Crystal record: Li2YScSe3S (Pm)

Li2YScSe3S was built from Li2YScSe4 (P2/m) by replacing 25% of the Se by S in an ordered pattern.

How was it computed?
Structure relaxed by r2SCAN in a DFT program. Also run on that structure: the hybrid HSE06. Relaxed separately: PBEsol.

Computing times, on virtual CPUs of a shared AMD EPYC server
Method | k-points | One run
r2SCAN | 4×6×4 | 59 s on 1 CPU
PBEsol | 4×6×4 | 36 s on 1 CPU
HSE06 | 2×4×2 | 54 s on 1 CPU
One run is the wall time to compute the 8-atom cell from scratch, at fixed geometry with those k-points, plus any analysis of its bands, orbitals and charges, which differs between methods.

The formation energy's elemental references include the S8 molecule.

Where are the atoms?
Monoclinic, Pm (No. 6), with a = 6.781 Å, b = 3.920 Å, c = 6.809 Å, β = 110.1°
Li 1a (0.992, 0, 0.003), 1b (0.008, 1/2, 0.507)
Sc 1a (0.497, 0, 0.501)
S 1a (0.264, 0, 0.737)
Se 1a (0.748, 0, 0.262), 1b (0.250, 1/2, 0.258), 1b (0.748, 1/2, 0.739)
Y 1b (0.492, 1/2, 0.992)

Y has 2 S at 2.72 and 4 Se at 2.83 to 2.84 Å; Sc has 1 S at 2.61 and 5 Se at 2.73 to 2.74 Å.

What does the calculation predict?
Property | Method and value
Band gap (eV) | r2SCAN gives 1.79, HSE06 gives 2.32, PBEsol gives 1.24
Formation energy (eV/atom) | r2SCAN gives −1.942, PBEsol gives −1.713
Volume per atom (Å³) | r2SCAN gives 21.25, PBEsol gives 20.40
Mean static permittivity | r2SCAN gives 21.3
Bulk modulus (GPa) | PBEsol gives 49
Harmonic-mean hole mass (m_e) | r2SCAN gives 0.59, PBEsol gives 0.59
Mean electronic permittivity | r2SCAN gives 6.34
Shear modulus (GPa) | PBEsol gives 31
Debye temperature from elasticity (K) | PBEsol gives 327

In r2SCAN the gap is direct; the valence edge is mainly Se p; the conduction edge is mainly Sc d and Y d.

What is known of its stability?
At 0 K, r2SCAN finds no imaginary vibration at the zone centre.